Relaxed structures: Ga4BAs5

A uniaxial stress strained Ga4BAs5 along [100]. Positive strain is tensile. Indices refer to the conventional cell of the ordered crystal (I-4m2). On the cubic axes of the simpler crystal in which B and Ga aren't told apart, [100] is of the type <110>. The atoms and the rest of the lattice relaxed, so that the only stress is the imposed one.

Ga4BAs5 (I-4m2), relaxed in HSE06:
{"group": "I-4m2", "cell": {"a": 3.868, "c": 27.929}, "sites": [["As", "2d", 0, 0.5, 0.75], ["As", "4f", 0, 0.5, 0.1451], ["As", "4f", 0, 0.5, 0.5398], ["B", "2a", 0, 0, 0], ["Ga", "4e", 0, 0, 0.1975], ["Ga", "4e", 0, 0, 0.4072]]}

Ga4BAs5 (I-4m2), relaxed in r2SCAN+D4:
{"group": "I-4m2", "cell": {"a": 3.85, "c": 27.723}, "sites": [["As", "2d", 0, 0.5, 0.75], ["As", "4f", 0, 0.5, 0.1452], ["As", "4f", 0, 0.5, 0.5401], ["B", "2a", 0, 0, 0], ["Ga", "4e", 0, 0, 0.1976], ["Ga", "4e", 0, 0, 0.407]]}

Ga4BAs5 (I-4m2), relaxed in revPBE0:
{"group": "I-4m2", "cell": {"a": 3.882, "c": 28.05}, "sites": [["As", "2d", 0, 0.5, 0.75], ["As", "4f", 0, 0.5, 0.1451], ["As", "4f", 0, 0.5, 0.5399], ["B", "2a", 0, 0, 0], ["Ga", "4e", 0, 0, 0.1976], ["Ga", "4e", 0, 0, 0.4072]]}

Ga4BAs5 (I-4m2), -2% uniaxial strain along [100], relaxed in HSE06:
{"group": "Imm2", "cell": {"a": 3.79, "b": 3.872, "c": 28.127}, "sites": [["As", "2a", 0, 0, 0.0395], ["As", "2a", 0, 0, 0.2497], ["As", "2a", 0, 0, 0.4601], ["As", "2a", 0, 0, 0.6448], ["As", "2a", 0, 0, 0.8547], ["B", "2b", 0, 0.5, 0.9999], ["Ga", "2b", 0, 0.5, 0.1978], ["Ga", "2b", 0, 0.5, 0.4076], ["Ga", "2b", 0, 0.5, 0.5931], ["Ga", "2b", 0, 0.5, 0.8028]]}

Ga4BAs5 (I-4m2), -2% uniaxial strain along [100], relaxed in PBEsol:
{"group": "Imm2", "cell": {"a": 3.779, "b": 3.86, "c": 27.987}, "sites": [["As", "2a", 0, 0, 0.0393], ["As", "2a", 0, 0, 0.2497], ["As", "2a", 0, 0, 0.4603], ["As", "2a", 0, 0, 0.6446], ["As", "2a", 0, 0, 0.8548], ["B", "2b", 0, 0.5, 0], ["Ga", "2b", 0, 0.5, 0.1978], ["Ga", "2b", 0, 0.5, 0.4078], ["Ga", "2b", 0, 0.5, 0.5929], ["Ga", "2b", 0, 0.5, 0.8029]]}

Ga4BAs5 (I-4m2), -2% uniaxial strain along [100], relaxed in r2SCAN:
{"group": "Imm2", "cell": {"a": 3.789, "b": 3.87, "c": 28.027}, "sites": [["As", "2b", 0, 0.5, 0.0399], ["As", "2b", 0, 0.5, 0.2497], ["As", "2b", 0, 0.5, 0.4597], ["As", "2b", 0, 0.5, 0.6449], ["As", "2b", 0, 0.5, 0.8545], ["B", "2a", 0, 0, 0.9999], ["Ga", "2a", 0, 0, 0.1979], ["Ga", "2a", 0, 0, 0.4074], ["Ga", "2a", 0, 0, 0.5933], ["Ga", "2a", 0, 0, 0.8027]]}

Ga4BAs5 (I-4m2), -2% uniaxial strain along [100], relaxed in r2SCAN+D4:
{"group": "Imm2", "cell": {"a": 3.774, "b": 3.854, "c": 27.927}, "sites": [["As", "2b", 0, 0.5, 0.0399], ["As", "2b", 0, 0.5, 0.2497], ["As", "2b", 0, 0.5, 0.4597], ["As", "2b", 0, 0.5, 0.6449], ["As", "2b", 0, 0.5, 0.8545], ["B", "2a", 0, 0, 0.9999], ["Ga", "2a", 0, 0, 0.1979], ["Ga", "2a", 0, 0, 0.4074], ["Ga", "2a", 0, 0, 0.5933], ["Ga", "2a", 0, 0, 0.8027]]}

Ga4BAs5 (I-4m2), -2% uniaxial strain along [100], relaxed in revPBE0:
{"group": "Imm2", "cell": {"a": 3.804, "b": 3.886, "c": 28.244}, "sites": [["As", "2b", 0, 0.5, 0.0396], ["As", "2b", 0, 0.5, 0.2497], ["As", "2b", 0, 0.5, 0.46], ["As", "2b", 0, 0.5, 0.6448], ["As", "2b", 0, 0.5, 0.8546], ["B", "2a", 0, 0, 0.9999], ["Ga", "2a", 0, 0, 0.1979], ["Ga", "2a", 0, 0, 0.4075], ["Ga", "2a", 0, 0, 0.5931], ["Ga", "2a", 0, 0, 0.8028]]}

Ga4BAs5 (I-4m2), -1% uniaxial strain along [100], relaxed in HSE06:
{"group": "Imm2", "cell": {"a": 3.829, "b": 3.87, "c": 28.029}, "sites": [["As", "2a", 0, 0, 0.0397], ["As", "2a", 0, 0, 0.2499], ["As", "2a", 0, 0, 0.4601], ["As", "2a", 0, 0, 0.6449], ["As", "2a", 0, 0, 0.8548], ["B", "2b", 0, 0.5, 0], ["Ga", "2b", 0, 0.5, 0.1977], ["Ga", "2b", 0, 0.5, 0.4074], ["Ga", "2b", 0, 0.5, 0.5929], ["Ga", "2b", 0, 0.5, 0.8026]]}

Ga4BAs5 (I-4m2), -1% uniaxial strain along [100], relaxed in PBEsol:
{"group": "Imm2", "cell": {"a": 3.817, "b": 3.858, "c": 27.882}, "sites": [["As", "2a", 0, 0, 0.0394], ["As", "2a", 0, 0, 0.2499], ["As", "2a", 0, 0, 0.4603], ["As", "2a", 0, 0, 0.6448], ["As", "2a", 0, 0, 0.8549], ["B", "2b", 0, 0.5, 0], ["Ga", "2b", 0, 0.5, 0.1976], ["Ga", "2b", 0, 0.5, 0.4076], ["Ga", "2b", 0, 0.5, 0.5928], ["Ga", "2b", 0, 0.5, 0.8027]]}

Ga4BAs5 (I-4m2), -1% uniaxial strain along [100], relaxed in r2SCAN:
{"group": "Imm2", "cell": {"a": 3.827, "b": 3.868, "c": 27.928}, "sites": [["As", "2a", 0, 0, 0.04], ["As", "2a", 0, 0, 0.2499], ["As", "2a", 0, 0, 0.4598], ["As", "2a", 0, 0, 0.6451], ["As", "2a", 0, 0, 0.8547], ["B", "2b", 0, 0.5, 0], ["Ga", "2b", 0, 0.5, 0.1978], ["Ga", "2b", 0, 0.5, 0.4072], ["Ga", "2b", 0, 0.5, 0.5931], ["Ga", "2b", 0, 0.5, 0.8025]]}

Ga4BAs5 (I-4m2), -1% uniaxial strain along [100], relaxed in r2SCAN+D4:
{"group": "Imm2", "cell": {"a": 3.812, "b": 3.852, "c": 27.826}, "sites": [["As", "2a", 0, 0, 0.04], ["As", "2a", 0, 0, 0.2499], ["As", "2a", 0, 0, 0.4598], ["As", "2a", 0, 0, 0.645], ["As", "2a", 0, 0, 0.8547], ["B", "2b", 0, 0.5, 0], ["Ga", "2b", 0, 0.5, 0.1978], ["Ga", "2b", 0, 0.5, 0.4072], ["Ga", "2b", 0, 0.5, 0.5931], ["Ga", "2b", 0, 0.5, 0.8026]]}

Ga4BAs5 (I-4m2), -1% uniaxial strain along [100], relaxed in revPBE0:
{"group": "Imm2", "cell": {"a": 3.843, "b": 3.884, "c": 28.148}, "sites": [["As", "2b", 0, 0.5, 0.0398], ["As", "2b", 0, 0.5, 0.2499], ["As", "2b", 0, 0.5, 0.4601], ["As", "2b", 0, 0.5, 0.645], ["As", "2b", 0, 0.5, 0.8548], ["B", "2a", 0, 0, 0], ["Ga", "2a", 0, 0, 0.1977], ["Ga", "2a", 0, 0, 0.4074], ["Ga", "2a", 0, 0, 0.593], ["Ga", "2a", 0, 0, 0.8026]]}

Ga4BAs5 (I-4m2), +1% uniaxial strain along [100], relaxed in HSE06:
{"group": "Imm2", "cell": {"a": 3.866, "b": 3.906, "c": 27.829}, "sites": [["As", "2b", 0, 0.5, 0.0398], ["As", "2b", 0, 0.5, 0.2499], ["As", "2b", 0, 0.5, 0.4601], ["As", "2b", 0, 0.5, 0.6449], ["As", "2b", 0, 0.5, 0.8548], ["B", "2a", 0, 0, 0], ["Ga", "2a", 0, 0, 0.1977], ["Ga", "2a", 0, 0, 0.4074], ["Ga", "2a", 0, 0, 0.5929], ["Ga", "2a", 0, 0, 0.8026]]}

Ga4BAs5 (I-4m2), +1% uniaxial strain along [100], relaxed in PBEsol:
{"group": "Imm2", "cell": {"a": 3.854, "b": 3.894, "c": 27.667}, "sites": [["As", "2a", 0, 0, 0.0395], ["As", "2a", 0, 0, 0.2499], ["As", "2a", 0, 0, 0.4603], ["As", "2a", 0, 0, 0.6448], ["As", "2a", 0, 0, 0.8549], ["B", "2b", 0, 0.5, 0], ["Ga", "2b", 0, 0.5, 0.1976], ["Ga", "2b", 0, 0.5, 0.4076], ["Ga", "2b", 0, 0.5, 0.5928], ["Ga", "2b", 0, 0.5, 0.8027]]}

Ga4BAs5 (I-4m2), +1% uniaxial strain along [100], relaxed in r2SCAN:
{"group": "Imm2", "cell": {"a": 3.864, "b": 3.905, "c": 27.724}, "sites": [["As", "2b", 0, 0.5, 0.0401], ["As", "2b", 0, 0.5, 0.2499], ["As", "2b", 0, 0.5, 0.4597], ["As", "2b", 0, 0.5, 0.6451], ["As", "2b", 0, 0.5, 0.8546], ["B", "2a", 0, 0, 0], ["Ga", "2a", 0, 0, 0.1978], ["Ga", "2a", 0, 0, 0.4072], ["Ga", "2a", 0, 0, 0.5932], ["Ga", "2a", 0, 0, 0.8025]]}

Ga4BAs5 (I-4m2), +1% uniaxial strain along [100], relaxed in r2SCAN+D4:
{"group": "Imm2", "cell": {"a": 3.849, "b": 3.889, "c": 27.618}, "sites": [["As", "2a", 0, 0, 0.0401], ["As", "2a", 0, 0, 0.2499], ["As", "2a", 0, 0, 0.4597], ["As", "2a", 0, 0, 0.6451], ["As", "2a", 0, 0, 0.8547], ["B", "2b", 0, 0.5, 0], ["Ga", "2b", 0, 0.5, 0.1978], ["Ga", "2b", 0, 0.5, 0.4072], ["Ga", "2b", 0, 0.5, 0.5931], ["Ga", "2b", 0, 0.5, 0.8026]]}

Ga4BAs5 (I-4m2), +1% uniaxial strain along [100], relaxed in revPBE0:
{"group": "Imm2", "cell": {"a": 3.88, "b": 3.921, "c": 27.952}, "sites": [["As", "2b", 0, 0.5, 0.0398], ["As", "2b", 0, 0.5, 0.2499], ["As", "2b", 0, 0.5, 0.46], ["As", "2b", 0, 0.5, 0.645], ["As", "2b", 0, 0.5, 0.8547], ["B", "2a", 0, 0, 0], ["Ga", "2a", 0, 0, 0.1977], ["Ga", "2a", 0, 0, 0.4073], ["Ga", "2a", 0, 0, 0.593], ["Ga", "2a", 0, 0, 0.8026]]}

Ga4BAs5 (I-4m2), +2% uniaxial strain along [100], relaxed in HSE06:
{"group": "Imm2", "cell": {"a": 3.864, "b": 3.945, "c": 27.727}, "sites": [["As", "2a", 0, 0, 0.0397], ["As", "2a", 0, 0, 0.2497], ["As", "2a", 0, 0, 0.4599], ["As", "2a", 0, 0, 0.6448], ["As", "2a", 0, 0, 0.8546], ["B", "2b", 0, 0.5, 0.9999], ["Ga", "2b", 0, 0.5, 0.1979], ["Ga", "2b", 0, 0.5, 0.4075], ["Ga", "2b", 0, 0.5, 0.5931], ["Ga", "2b", 0, 0.5, 0.8028]]}

Ga4BAs5 (I-4m2), +2% uniaxial strain along [100], relaxed in PBEsol:
{"group": "Imm2", "cell": {"a": 3.852, "b": 3.933, "c": 27.555}, "sites": [["As", "2a", 0, 0, 0.0394], ["As", "2a", 0, 0, 0.2497], ["As", "2a", 0, 0, 0.4602], ["As", "2a", 0, 0, 0.6446], ["As", "2a", 0, 0, 0.8548], ["B", "2b", 0, 0.5, 0], ["Ga", "2b", 0, 0.5, 0.1978], ["Ga", "2b", 0, 0.5, 0.4078], ["Ga", "2b", 0, 0.5, 0.5929], ["Ga", "2b", 0, 0.5, 0.8028]]}

Ga4BAs5 (I-4m2), +2% uniaxial strain along [100], relaxed in r2SCAN:
{"group": "Imm2", "cell": {"a": 3.863, "b": 3.943, "c": 27.62}, "sites": [["As", "2a", 0, 0, 0.0401], ["As", "2a", 0, 0, 0.2497], ["As", "2a", 0, 0, 0.4596], ["As", "2a", 0, 0, 0.645], ["As", "2a", 0, 0, 0.8545], ["B", "2b", 0, 0.5, 0.9999], ["Ga", "2b", 0, 0.5, 0.1979], ["Ga", "2b", 0, 0.5, 0.4073], ["Ga", "2b", 0, 0.5, 0.5933], ["Ga", "2b", 0, 0.5, 0.8027]]}

Ga4BAs5 (I-4m2), +2% uniaxial strain along [100], relaxed in r2SCAN+D4:
{"group": "Imm2", "cell": {"a": 3.847, "b": 3.928, "c": 27.511}, "sites": [["As", "2b", 0, 0.5, 0.04], ["As", "2b", 0, 0.5, 0.2497], ["As", "2b", 0, 0.5, 0.4596], ["As", "2b", 0, 0.5, 0.6449], ["As", "2b", 0, 0.5, 0.8545], ["B", "2a", 0, 0, 0.9999], ["Ga", "2a", 0, 0, 0.1979], ["Ga", "2a", 0, 0, 0.4074], ["Ga", "2a", 0, 0, 0.5933], ["Ga", "2a", 0, 0, 0.8027]]}

Ga4BAs5 (I-4m2), +2% uniaxial strain along [100], relaxed in revPBE0:
{"group": "Imm2", "cell": {"a": 3.878, "b": 3.959, "c": 27.852}, "sites": [["As", "2a", 0, 0, 0.0398], ["As", "2a", 0, 0, 0.2497], ["As", "2a", 0, 0, 0.4598], ["As", "2a", 0, 0, 0.6449], ["As", "2a", 0, 0, 0.8546], ["B", "2b", 0, 0.5, 0.9999], ["Ga", "2b", 0, 0.5, 0.1979], ["Ga", "2b", 0, 0.5, 0.4075], ["Ga", "2b", 0, 0.5, 0.5932], ["Ga", "2b", 0, 0.5, 0.8027]]}

Ga4BAs5 (I-4m2), +2% uniaxial strain along [100], other dimensions held, relaxed in HSE06:
{"group": "Imm2", "cell": {"a": 3.868, "b": 3.945, "c": 27.93}, "sites": [["As", "2a", 0, 0, 0.0398], ["As", "2a", 0, 0, 0.2497], ["As", "2a", 0, 0, 0.4599], ["As", "2a", 0, 0, 0.6449], ["As", "2a", 0, 0, 0.8546], ["B", "2b", 0, 0.5, 0.9999], ["Ga", "2b", 0, 0.5, 0.1978], ["Ga", "2b", 0, 0.5, 0.4075], ["Ga", "2b", 0, 0.5, 0.5931], ["Ga", "2b", 0, 0.5, 0.8027]]}

Ga4BAs5 (I-4m2), +2% uniaxial strain along [100], other dimensions held, relaxed in PBEsol:
{"group": "Imm2", "cell": {"a": 3.856, "b": 3.933, "c": 27.775}, "sites": [["As", "2a", 0, 0, 0.0395], ["As", "2a", 0, 0, 0.2497], ["As", "2a", 0, 0, 0.4602], ["As", "2a", 0, 0, 0.6447], ["As", "2a", 0, 0, 0.8548], ["B", "2b", 0, 0.5, 0], ["Ga", "2b", 0, 0.5, 0.1978], ["Ga", "2b", 0, 0.5, 0.4077], ["Ga", "2b", 0, 0.5, 0.5929], ["Ga", "2b", 0, 0.5, 0.8028]]}

Ga4BAs5 (I-4m2), +2% uniaxial strain along [100], other dimensions held, relaxed in r2SCAN:
{"group": "Imm2", "cell": {"a": 3.866, "b": 3.943, "c": 27.827}, "sites": [["As", "2a", 0, 0, 0.0401], ["As", "2a", 0, 0, 0.2498], ["As", "2a", 0, 0, 0.4596], ["As", "2a", 0, 0, 0.645], ["As", "2a", 0, 0, 0.8545], ["B", "2b", 0, 0.5, 0.9999], ["Ga", "2b", 0, 0.5, 0.1979], ["Ga", "2b", 0, 0.5, 0.4073], ["Ga", "2b", 0, 0.5, 0.5933], ["Ga", "2b", 0, 0.5, 0.8026]]}

Ga4BAs5 (I-4m2), +2% uniaxial strain along [100], other dimensions held, relaxed in r2SCAN+D4:
{"group": "Imm2", "cell": {"a": 3.851, "b": 3.928, "c": 27.723}, "sites": [["As", "2a", 0, 0, 0.04], ["As", "2a", 0, 0, 0.2497], ["As", "2a", 0, 0, 0.4596], ["As", "2a", 0, 0, 0.645], ["As", "2a", 0, 0, 0.8545], ["B", "2b", 0, 0.5, 0.9999], ["Ga", "2b", 0, 0.5, 0.1979], ["Ga", "2b", 0, 0.5, 0.4073], ["Ga", "2b", 0, 0.5, 0.5933], ["Ga", "2b", 0, 0.5, 0.8027]]}

Ga4BAs5 (I-4m2), +2% uniaxial strain along [100], other dimensions held, relaxed in revPBE0:
{"group": "Imm2", "cell": {"a": 3.882, "b": 3.959, "c": 28.05}, "sites": [["As", "2a", 0, 0, 0.0398], ["As", "2a", 0, 0, 0.2498], ["As", "2a", 0, 0, 0.4598], ["As", "2a", 0, 0, 0.6449], ["As", "2a", 0, 0, 0.8546], ["B", "2b", 0, 0.5, 0.9999], ["Ga", "2b", 0, 0.5, 0.1979], ["Ga", "2b", 0, 0.5, 0.4074], ["Ga", "2b", 0, 0.5, 0.5932], ["Ga", "2b", 0, 0.5, 0.8027]]}
